Relaxed structures: PrO2

In PrO2 at 4 GPa, every Pr atom was replaced by La, Nd, Gd or Hf. Each began in the structure of PrO2, and the atoms and the lattice relaxed at 4 GPa within its symmetry.

PrO2 (Fm-3m), at 4 GPa, spin-polarized, relaxed in rSCAN (VASP):
{"group": "Fm-3m", "cell": {"a": 5.37}, "sites": [["O", "8c", 0.25, 0.25, 0.25], ["Pr", "4a", 0, 0, 0]]}

LaO2 (Fm-3m), at 4 GPa, relaxed in PBEsol (our DFT code):
{"group": "Fm-3m", "cell": {"a": 5.621}, "sites": [["La", "4a", 0, 0, 0], ["O", "8c", 0.25, 0.25, 0.25]]}

LaO2 (Fm-3m), at 4 GPa, relaxed in rSCAN (VASP):
{"group": "Fm-3m", "cell": {"a": 5.667}, "sites": [["La", "4a", 0, 0, 0], ["O", "8c", 0.25, 0.25, 0.25]]}

NdO2 (Fm-3m), at 4 GPa, spin-polarized, relaxed in PBEsol (our DFT code):
{"group": "Fm-3m", "cell": {"a": 5.303}, "sites": [["Nd", "4a", 0, 0, 0], ["O", "8c", 0.25, 0.25, 0.25]]}

NdO2 (Fm-3m), at 4 GPa, spin-polarized, relaxed in rSCAN (VASP):
{"group": "Fm-3m", "cell": {"a": 5.373}, "sites": [["Nd", "4a", 0, 0, 0], ["O", "8c", 0.25, 0.25, 0.25]]}

GdO2 (Fm-3m), at 4 GPa, spin-polarized, relaxed in PBEsol (our DFT code):
{"group": "Fm-3m", "cell": {"a": 5.335}, "sites": [["Gd", "4a", 0, 0, 0], ["O", "8c", 0.25, 0.25, 0.25]]}

GdO2 (Fm-3m), at 4 GPa, spin-polarized, relaxed in rSCAN (VASP):
{"group": "Fm-3m", "cell": {"a": 5.396}, "sites": [["Gd", "4a", 0, 0, 0], ["O", "8c", 0.25, 0.25, 0.25]]}

HfO2 (Fm-3m), at 4 GPa, relaxed in PBEsol (our DFT code):
{"group": "Fm-3m", "cell": {"a": 5.019}, "sites": [["Hf", "4a", 0, 0, 0], ["O", "8c", 0.25, 0.25, 0.25]]}

HfO2 (Fm-3m), at 4 GPa, relaxed in rSCAN (VASP):
{"group": "Fm-3m", "cell": {"a": 5.005}, "sites": [["Hf", "4a", 0, 0, 0], ["O", "8c", 0.25, 0.25, 0.25]]}
